Relaxed structures: Mg2Cd

In Mg2Cd, one Mg atom in 24 (next to 6 Cd and 6 Mg) was replaced by Zn or Pb. All runs used one cell of 36 atoms, in which the atoms and the lattice relaxed.

Mg2Cd (Cmcm), relaxed in PBE (VASP):
{"group": "Cmcm", "cell": {"a": 3.248, "b": 16.083, "c": 5.015}, "sites": [["Cd", "4c", 0, 0.3886, 0.75], ["Mg", "4c", 0, 0.057, 0.75], ["Mg", "4c", 0, 0.2743, 0.25]]}

Zn substituting for Mg (next to 6 Cd and 6 Mg) in Mg2Cd (Cmcm), 1 in 24, relaxed in PBE (VASP):
{"group": "Imm2", "cell": {"a": 9.699, "b": 10.023, "c": 16.05}, "sites": [["Cd", "2a", 0, 0, 0.2793], ["Cd", "2b", 0, 0.5, 0.2777], ["Cd", "4c", 0.1642, 0.5, 0.7789], ["Cd", "4c", 0.1679, 0, 0.7785], ["Cd", "4d", 0, 0.2512, 0.0554], ["Cd", "8e", 0.1656, 0.2504, 0.5547], ["Mg", "2a", 0, 0, 0.9411], ["Mg", "2b", 0, 0.5, 0.6116], ["Mg", "2b", 0, 0.5, 0.9437], ["Mg", "4c", 0.1635, 0, 0.4441], ["Mg", "4c", 0.1662, 0, 0.1099], ["Mg", "4c", 0.1667, 0.5, 0.4416], ["Mg", "4c", 0.1735, 0.5, 0.1113], ["Mg", "4d", 0, 0.2396, 0.7192], ["Mg", "4d", 0, 0.2508, 0.3914], ["Mg", "8e", 0.1661, 0.2512, 0.8917], ["Mg", "8e", 0.1666, 0.2489, 0.2235], ["Zn", "2a", 0, 0, 0.6061]]}

Pb substituting for Mg (next to 6 Cd and 6 Mg) in Mg2Cd (Cmcm), 1 in 24, relaxed in PBE (VASP):
{"group": "Imm2", "cell": {"a": 9.772, "b": 10.15, "c": 16.123}, "sites": [["Cd", "2a", 0, 0, 0.9454], ["Cd", "2b", 0, 0.5, 0.9457], ["Cd", "4c", 0.1661, 0.5, 0.4445], ["Cd", "4c", 0.1744, 0, 0.4497], ["Cd", "4d", 0, 0.2499, 0.7214], ["Cd", "8e", 0.1744, 0.2598, 0.2199], ["Mg", "2a", 0, 0, 0.608], ["Mg", "2b", 0, 0.5, 0.2772], ["Mg", "2b", 0, 0.5, 0.6077], ["Mg", "4c", 0.1639, 0.5, 0.7768], ["Mg", "4c", 0.164, 0, 0.7777], ["Mg", "4c", 0.1658, 0.5, 0.1084], ["Mg", "4c", 0.1682, 0, 0.1062], ["Mg", "4d", 0, 0.2497, 0.3899], ["Mg", "4d", 0, 0.2497, 0.0595], ["Mg", "8e", 0.1659, 0.2492, 0.8905], ["Mg", "8e", 0.1661, 0.2506, 0.5577], ["Pb", "2a", 0, 0, 0.2749]]}
